Computed properties of YInGaAlP4 (Pm)

This crystal was modelled from ScGa2AlN4 (Pmm2; itself made from GaAlN2 by substitution) by replacing Sc by Y, then replacing 50% of the Ga by In in an ordered pattern, then replacing N by P.

How was it computed?
Structure relaxed by r2SCAN in our DFT code. Also run on that structure: the hybrid HSE06 (VASP). Relaxed separately: PBEsol (our DFT code).

Computing times, on virtual CPUs of a shared AMD EPYC server
Method | k-points | One run
r2SCAN (our DFT code) | 7×3×5 | 51 s on 1 CPU
PBEsol (our DFT code) | 7×3×5 | 33 s on 1 CPU
DD-r2SCANH (VASP) | 4×2×3 | not given
HSE06 (VASP) | 4×2×3 | not given
One run is the wall time to compute the 8-atom cell from scratch, at fixed geometry with those k-points, plus any analysis of its bands, orbitals and charges, which differs between methods. One run of DD-r2SCANH (VASP) leaves out the run for its permittivity. Semilocal runs correct the energies, forces and stresses of HSE06 (VASP) for a coarse k-mesh, and a single run's time leaves them out.

The formation energy's elemental references include orthorhombic P. The HSE06 k-mesh is coarse, which can put its gap about 0.05 eV off.

Where are the atoms?
The crystal is monoclinic (Pm). Its primitive cell in POSCAR format:
YInGaAlP4
1.0
4.0402 0 0
0 8.359 0.0022
0 0.0016 5.7275
P Al Y In Ga
4 1 1 1 1
Direct
0 0.0147 0.277
0.5 0.7736 0.7328
0 0.4871 0.199
0.5 0.2237 0.775
0.5 0.0087 0.5093
0.5 0.4912 0.5025
0 0.7682 0.0019
0 0.2327 0.0025

What is known of its stability?
At 0 K, r2SCAN finds no imaginary vibration at the zone centre, though PBEsol finds it unstable against strain.

What does the calculation predict?
Property | Method and value
Band gap (eV) | r2SCAN gives 1.34, HSE06 gives 1.80, PBEsol gives 0.93
Formation energy (eV/atom) | r2SCAN gives −0.657, PBEsol gives −0.482
Volume per atom (Å³) | r2SCAN gives 24.18, PBEsol gives 23.82
Mean static permittivity | r2SCAN gives 12.0
Harmonic-mean electron mass (m_e) | HSE06 gives 0.205, PBEsol gives 0.176
Harmonic-mean hole mass (m_e) | r2SCAN gives 0.87, HSE06 gives 0.83, PBEsol gives 0.84

In r2SCAN the gap is indirect; the valence edge is mainly P p.